Computed properties of Ba2CaB2Se3S3 (P1)

This crystal was modelled from Ba2CaB2S6 (C2/m) by replacing 50% of the S by Se in an ordered pattern.

How was it computed?
We optimised the atoms and lattice with plane-wave HSE06 in VASP. For comparison we relaxed it with r2SCAN (VASP) and the machine-learned potential PET-OMAD-S.

Computing times, on virtual CPUs of a shared Intel Xeon server
Method | k-points | One run
HSE06 (VASP) | 3×3×2 | not given
r2SCAN (VASP) | 5×5×4 | not given
GLLB-SC (GPAW) | 5×5×4 | 7.4 min on 2 CPUs
r2SCAN-L (VASP) | 5×5×4 | not given
M08-SO (VASP) | 3×3×2 | not given
PET-OMAD-S | n/a | under 1 s on 1 CPU
One run is the wall time to compute the 11-atom cell from scratch, at fixed geometry with those k-points, plus any analysis of its bands, orbitals and charges, which differs between methods. Semilocal runs correct the energies, forces and stresses of HSE06 (VASP) for a coarse k-mesh, and a single run's time leaves them out.

The formation energy's elemental references include the S8 molecule. The HSE06 k-mesh is coarse, which can put its gap about 0.05 eV off.

Where are the atoms?
The crystal is triclinic (P1). Its primitive cell in POSCAR format:
Ba2CaB2Se3S3
1.0
5.8763 -3.3305 -0.0146
5.9101 3.3893 0.0391
-3.9953 0.0377 7.2146
B Se S Ca Ba
2 3 3 1 2
Direct
0.4748 0.4432 0.2516
0.5335 0.5645 0.754
0.2812 0.2635 0.1502
0.6827 0.2175 0.6924
0.3161 0.7872 0.3082
0.7181 0.7261 0.8501
0.7947 0.3025 0.2947
0.2113 0.7038 0.7079
0.9904 0.9923 0.994
0.1935 0.2185 0.706
0.8036 0.7808 0.291

What does the calculation predict?
Method | Band gap (eV) | Formation energy (eV/atom) | Volume per atom (Å³) | Bulk modulus (GPa)
HSE06 | 2.86 | −1.405 | 26.00 | n/a
r2SCAN | 2.30 | −1.496 | 25.94 | n/a
PET-OMAD-S | n/a | −1.270 | 24.89 | 38

In HSE06 the gap is nearly direct. M08-SO typically makes a semiconductor's gap 1.7 eV too wide. The hybrid M08-SO in the program VASP disagrees on the band gap, giving 4.62 eV. GLLB-SC in the program GPAW disagrees on the band gap, giving 3.76 eV.

What is known of its stability?
At 0 K, PET-OMAD-S finds no imaginary vibration in a supercell of 44 atoms. Its HSE06 energy of mixing from Ba2CaB2S6 and Ba2CaB2Se6 in the C2/m structure is +4 meV/atom.